Crystal record: LuAgS2 (I41md)

LuAgS2 was derived from ErAgS2 (I41md) by replacing Er by Lu.

Method
VASP relaxed the cell in PBEsol, with PBE PAW potentials (S, Ag, Lu), a 500 eV cutoff, Gaussian smearing of 0.1 eV. That geometry also served for the hybrid HSE06 (our DFT code). A copy was also relaxed with the machine-learned potential PET-OMat-S.

Computing times, on virtual CPUs of a shared AMD EPYC server
Method | k-points | One run
PBEsol (VASP) | 8×8×8 | not given
r2SCAN (our DFT code) | 8×8×8 | 71 s on 1 CPU
HSEsol (our DFT code) | 4×4×4 | 2.4 min on 2 CPUs
HSE06 (our DFT code) | 8×8×8 | 7.8 min on 12 CPUs
HSE06 (VASP) | 4×4×4 | not given
PET-OMat-S | n/a | under 1 s on 1 CPU
One run is the wall time to compute the 8-atom cell from scratch, at fixed geometry with those k-points, plus any analysis of its bands, orbitals and charges, which differs between methods.

A machine-learned potential finds that this structure, once disturbed, distorts and gains at least 7 meV per atom. The formation energy's elemental references include the S8 molecule.

Structure
The crystal is tetragonal (I41md). Its primitive cell in fractional coordinates:
a, b, c = 5.267, 5.267, 6.934 Å; α, β, γ = 112.32°, 112.32°, 90°
S 0.7698 0.7698 0.5396
S 0.5198 0.0198 0.0396
S 0.3135 0.3135 0.6269
S 0.0635 0.5635 0.1269
Ag 0.9945 0.9945 0.989
Ag 0.7445 0.2445 0.489
Lu 0.5397 0.5397 0.0793
Lu 0.2897 0.7897 0.5793

Properties
Property | Method and value
Band gap (eV) | PBEsol gives 0.81, HSE06 gives 1.99
Formation energy (eV/atom) | PBEsol gives −1.282, PET-OMat-S gives −1.304
Volume per atom (Å³) | PBEsol gives 20.28, PET-OMat-S gives 21.28
Harmonic-mean electron mass (m_e) | HSE06 gives 0.269
Harmonic-mean hole mass (m_e) | HSE06 gives 0.51

In PBEsol the gap is indirect; the valence edge is mainly S p and Ag d; the conduction edge is mainly Ag s and S s.

Experiment
A sample of this composition has been made, with a cell that fits Fm-3m (Ballestracci, 1966).

Stability
At 0 K, r2SCAN in our DFT code finds no imaginary vibration at the zone centre, though PET-OMat-S finds a vibration that is very soft or unstable.